Relaxed structures: RbPO2H2

In RbPO2H2, one O atom in 16 was replaced by Se or Br. All runs used one cell of 48 atoms, in which the atoms and the lattice relaxed.

RbPO2H2 (Pnma), relaxed in r2SCAN:
{"group": "Pnma", "cell": {"a": 7.895, "b": 6.446, "c": 7.534}, "sites": [["H", "4c", 0.018, 0.75, 0.4442], ["H", "4c", 0.2392, 0.75, 0.0518], ["O", "8d", 0.1248, 0.0492, 0.7754], ["P", "4c", 0.1229, 0.25, 0.6735], ["Rb", "4c", 0.1299, 0.25, 0.1398]]}

RbPO2H2 (Pnma), relaxed in PBEsol:
{"group": "Pnma", "cell": {"a": 7.962, "b": 6.375, "c": 7.575}, "sites": [["H", "4c", 0.0199, 0.75, 0.4353], ["H", "4c", 0.24, 0.75, 0.0555], ["O", "8d", 0.1271, 0.0456, 0.7817], ["P", "4c", 0.1237, 0.25, 0.6799], ["Rb", "4c", 0.1296, 0.25, 0.1418]]}

RbPO2H2 (Pnma), relaxed in r2SCANh:
{"group": "Pnma", "cell": {"a": 7.892, "b": 6.431, "c": 7.52}, "sites": [["H", "4c", 0.0173, 0.75, 0.4448], ["H", "4c", 0.239, 0.75, 0.0516], ["O", "8d", 0.1249, 0.0494, 0.7748], ["P", "4c", 0.1232, 0.25, 0.673], ["Rb", "4c", 0.1294, 0.25, 0.1396]]}

Se substituting for O in RbPO2H2 (Pnma), 1 in 16, relaxed in PBEsol:
48
Lattice="-0.0281 6.5582 7.7944 -0.1317 -6.2378 7.5273 8.0949 -6.3308 -0.2199" pbc="T T T"
H 1.854 -1.634 0.489
P 3.085 -1.672 1.227
O 7.147 -6.692 1.479
O 3.149 -2.976 1.997
Rb 5.221 -4.882 2.657
H 0.531 -1.708 3.033
H 6.474 -7.967 3.398
H 1.821 -4.536 4.143
H 7.554 -3.595 4.331
Rb 3.227 -1.728 4.669
P 0.733 2.402 5.108
P 0.806 -4.544 5.166
O 4.902 -6.007 5.447
O 5.302 -3.433 5.434
O 4.985 0.372 5.386
Se 0.753 0.307 5.484
O 0.933 -3.271 5.979
P 5.099 -4.718 6.216
O 1.06 3.346 6.257
Rb 6.629 -8.108 6.497
Rb 6.972 -1.285 6.592
H 3.484 1.523 6.862
H 6.182 -4.887 7.139
H 3.978 -4.539 7.101
H 5.675 1.628 7.301
H 3.919 -7.959 7.691
H 4.038 -1.424 8.027
H 1.814 -1.318 8.091
Rb 1.014 -4.713 8.703
Rb 1.006 1.759 8.784
P 2.95 -1.407 8.968
O 7.024 -6.523 9.129
O 7.013 -9.136 9.188
O 7.039 -2.736 9.279
O 3.113 -6.606 9.505
O 2.911 -2.735 9.694
O 3.032 -0.127 9.777
P 7.136 -7.811 9.917
P 7.287 -1.44 10.027
Rb 5.022 -4.602 10.217
H 0.286 -1.47 10.858
H 6.179 -7.787 10.989
H 1.466 -3.567 11.52
H 7.673 -4.244 11.952
Rb 2.848 -1.159 12.522
O 4.708 -3.266 13.026
P 4.615 -4.608 13.723
O 0.822 0.678 13.672
